Relaxed structures: In6AlP5As2

In In6AlP5As2, every In atom was replaced by B or Ga. Each began in the structure of In6AlP5As2, and the atoms and the lattice relaxed within its symmetry.

In6AlP5As2 (R3m), relaxed in r2SCAN:
{"group": "R3m", "cell": {"a": 4.174, "c": 71.565}, "sites": [["Al", "3a", 0, 0, 0.2868], ["As", "3a", 0, 0, 0.4639], ["As", "3a", 0, 0, 0.6098], ["In", "3a", 0, 0, 0.1441], ["In", "3a", 0, 0, 0.4271], ["In", "3a", 0, 0, 0.5727], ["In", "3a", 0, 0, 0.7127], ["In", "3a", 0, 0, 0.8583], ["In", "3a", 0, 0, 0.9984], ["P", "3a", 0, 0, 0.0341], ["P", "3a", 0, 0, 0.1797], ["P", "3a", 0, 0, 0.3198], ["P", "3a", 0, 0, 0.7485], ["P", "3a", 0, 0, 0.8941]]}

In6AlP5As2 (R3m), relaxed in PBEsol:
{"group": "R3m", "cell": {"a": 4.157, "c": 71.24}, "sites": [["Al", "3a", 0, 0, 0.2868], ["As", "3a", 0, 0, 0.4639], ["As", "3a", 0, 0, 0.6097], ["In", "3a", 0, 0, 0.1441], ["In", "3a", 0, 0, 0.427], ["In", "3a", 0, 0, 0.5727], ["In", "3a", 0, 0, 0.7127], ["In", "3a", 0, 0, 0.8583], ["In", "3a", 0, 0, 0.9985], ["P", "3a", 0, 0, 0.0342], ["P", "3a", 0, 0, 0.1797], ["P", "3a", 0, 0, 0.3199], ["P", "3a", 0, 0, 0.7485], ["P", "3a", 0, 0, 0.8941]]}

B6AlP5As2 (R3m), relaxed in PBEsol:
{"group": "R3m", "cell": {"a": 3.259, "c": 59.229}, "sites": [["Al", "3a", 0, 0, 0.71], ["As", "3a", 0, 0, 0.4015], ["As", "3a", 0, 0, 0.5363], ["B", "3a", 0, 0, 0.147], ["B", "3a", 0, 0, 0.2817], ["B", "3a", 0, 0, 0.4369], ["B", "3a", 0, 0, 0.5713], ["B", "3a", 0, 0, 0.8573], ["B", "3a", 0, 0, 0.9924], ["P", "3a", 0, 0, 0.1138], ["P", "3a", 0, 0, 0.2485], ["P", "3a", 0, 0, 0.6699], ["P", "3a", 0, 0, 0.8245], ["P", "3a", 0, 0, 0.9591]]}

Ga6AlP5As2 (R3m), relaxed in PBEsol:
{"group": "R3m", "cell": {"a": 3.892, "c": 66.763}, "sites": [["Al", "3a", 0, 0, 0.7131], ["As", "3a", 0, 0, 0.3929], ["As", "3a", 0, 0, 0.536], ["Ga", "3a", 0, 0, 0.1429], ["Ga", "3a", 0, 0, 0.286], ["Ga", "3a", 0, 0, 0.4295], ["Ga", "3a", 0, 0, 0.5726], ["Ga", "3a", 0, 0, 0.8563], ["Ga", "3a", 0, 0, 0.9995], ["P", "3a", 0, 0, 0.1076], ["P", "3a", 0, 0, 0.2507], ["P", "3a", 0, 0, 0.6777], ["P", "3a", 0, 0, 0.8211], ["P", "3a", 0, 0, 0.9642]]}

Ga6AlP5As2 (R3m), held on the lattice of In6AlP5As2, relaxed in r2SCAN:
{"group": "R3m", "cell": {"a": 4.174, "c": 71.566}, "sites": [["Al", "3a", 0, 0, 0.7132], ["As", "3a", 0, 0, 0.3924], ["As", "3a", 0, 0, 0.5357], ["Ga", "3a", 0, 0, 0.1428], ["Ga", "3a", 0, 0, 0.2861], ["Ga", "3a", 0, 0, 0.4293], ["Ga", "3a", 0, 0, 0.5726], ["Ga", "3a", 0, 0, 0.8563], ["Ga", "3a", 0, 0, 0.9996], ["P", "3a", 0, 0, 0.1075], ["P", "3a", 0, 0, 0.2509], ["P", "3a", 0, 0, 0.678], ["P", "3a", 0, 0, 0.8211], ["P", "3a", 0, 0, 0.9644]]}

Ga6AlP5As2 (R3m), held on the lattice of In6AlP5As2, relaxed in PBEsol:
{"group": "R3m", "cell": {"a": 4.157, "c": 71.24}, "sites": [["Al", "3a", 0, 0, 0.2869], ["As", "3a", 0, 0, 0.4643], ["As", "3a", 0, 0, 0.6076], ["Ga", "3a", 0, 0, 0.0004], ["Ga", "3a", 0, 0, 0.1437], ["Ga", "3a", 0, 0, 0.4273], ["Ga", "3a", 0, 0, 0.5707], ["Ga", "3a", 0, 0, 0.7138], ["Ga", "3a", 0, 0, 0.8572], ["P", "3a", 0, 0, 0.0356], ["P", "3a", 0, 0, 0.1789], ["P", "3a", 0, 0, 0.3221], ["P", "3a", 0, 0, 0.7491], ["P", "3a", 0, 0, 0.8924]]}
